VCrMoN3 (P3m1)

This crystal was built from VWMoN3 (P3m1; itself made from WN by substitution) by replacing W by Cr.

How was it computed?
The geometry is from PBE (VASP, 520 eV cutoff) under symmetry constraints. Values from the machine-learned potential SevenNet-0 follow a separate relaxation.

Computing times, on virtual CPUs of a shared server
Method | k-points | One run
PBE (VASP) | 16×16×5 | 2.4 min on 1 CPU
r2SCAN (VASP) | 16×16×5 | 5.9 min on 1 CPU
SevenNet-0 | n/a | under 1 s on 1 CPU
One run is the wall time to compute the 6-atom cell from scratch, at fixed geometry with those k-points, plus any analysis of its bands, orbitals and charges, which differs between methods.

The properties listed below are for a state with no moment on Cr. The plasma energy is the unscreened one, from the bands' slopes on the Fermi surface, which was sampled on a fine grid of its own, and not on the k-mesh. It is not the plasmon's energy, which is shifted by transitions between bands. Among metals that have been measured, Drude fits to optical data mostly come within 10% of such values for simple and noble metals. They are up to about 40% lower for transition metals and their compounds, and lower still for strongly correlated ones. The mean over directions is a root mean square. The product ρλ of resistivity and mean free path follows from the Fermi surface alone, which was sampled on a fine grid of its own, and not on the k-mesh. It assumes one mean free path λ for all electrons, and gives neither ρ nor λ by itself. The smaller it is, the less resistivity a thin film's or wire's surfaces add. As a guide to real films it is rough: among metals that have been measured, fits to resistivity against thickness match it for some, and are larger for most, at times tenfold. The mean over directions is a harmonic one.

Where are the atoms?
data_VCrMoN3
_symmetry_space_group_name_H-M 'P3m1'
_symmetry_Int_Tables_number 156
_cell_length_a 2.784
_cell_length_b 2.784
_cell_length_c 8.064
_cell_angle_alpha 90
_cell_angle_beta 90
_cell_angle_gamma 120
loop_
_atom_site_label
_atom_site_fract_x
_atom_site_fract_y
_atom_site_fract_z
N1 0 0 0.008
N2 0 0 0.3347
N3 0 0 0.6561
V1 0.3333 0.6667 0.1742
Mo1 0.3333 0.6667 0.8317
Cr1 0.3333 0.6667 0.4953

What is known of its stability?
At 0 K, SevenNet-0 finds it unstable, with imaginary vibration at the zone centre (down to 74i cm⁻¹).

What does the calculation predict?
Method | Formation energy (eV/atom) | Volume per atom (Å³) | Drude plasma energy (mean over directions), in eV | Resistivity times mean free path, ρλ (mean over directions), in 10⁻¹⁶ Ω m²
PBE | −0.661 | 9.02 | 4.29 | 8.48
SevenNet-0 | −0.621 | 9.31 | n/a | n/a

It has no band gap in PBE, and the states at the Fermi level are mainly Cr d, V d and Mo d.